Computed properties of YIn2As3 (I4/mmm)

YIn2As3 was built from YSc2Sb3 (I4/mmm) by replacing Sb by As, then replacing Sc by In.

The geometry is from r2SCAN (VASP, 500 eV cutoff) under symmetry constraints. Values from PBEsol (GPAW) and the machine-learned potential SevenNet-l3i5 follow a separate relaxation.

Computing times, on virtual CPUs of a shared Intel Xeon server
Method | k-points | One run
r2SCAN (VASP) | 9×9×9 | not given
PBEsol (GPAW) | 9×9×9 | 4.2 min on 8 CPUs
MS-B86bl (VASP) | 9×9×9 | not given
HSE06 (VASP) | 8×8×8 | not given
SevenNet-l3i5 | n/a | under 1 s on 1 CPU
One run is the wall time to compute the 6-atom cell from scratch, at fixed geometry with those k-points, plus any analysis of its bands, orbitals and charges, which differs between methods. HSE06 (VASP) takes its exact exchange from every second k-point along each axis.

The density of states is a broadened average over interpolated bands, and can be 20% or more from the value at the Fermi level itself.

Formation energy (eV/atom): r2SCAN gives −0.645, PBEsol gives −0.493, SevenNet-l3i5 gives −0.494
Volume per atom (Å³): r2SCAN gives 23.84, PBEsol gives 23.20, SevenNet-l3i5 gives 24.39
Bulk modulus (GPa): SevenNet-l3i5 gives 59
Density of states at E_F (states/eV per atom): r2SCAN gives 0.36, PBEsol gives 0.39

It has no band gap in r2SCAN, and the states at the Fermi level are mainly As p. It has none in HSE06 either.

At 0 K, SevenNet-l3i5 finds a vibration that is very soft or unstable.

data_YIn2As3
_symmetry_space_group_name_H-M 'I4/mmm'
_symmetry_Int_Tables_number 139
_cell_length_a 4.051
_cell_length_b 4.051
_cell_length_c 17.429
_cell_angle_alpha 90
_cell_angle_beta 90
_cell_angle_gamma 90
loop_
_atom_site_label
_atom_site_fract_x
_atom_site_fract_y
_atom_site_fract_z
In1 0 0 0.3321
Y1 0 0 0
As1 0 0 0.5
As2 0 0 0.1698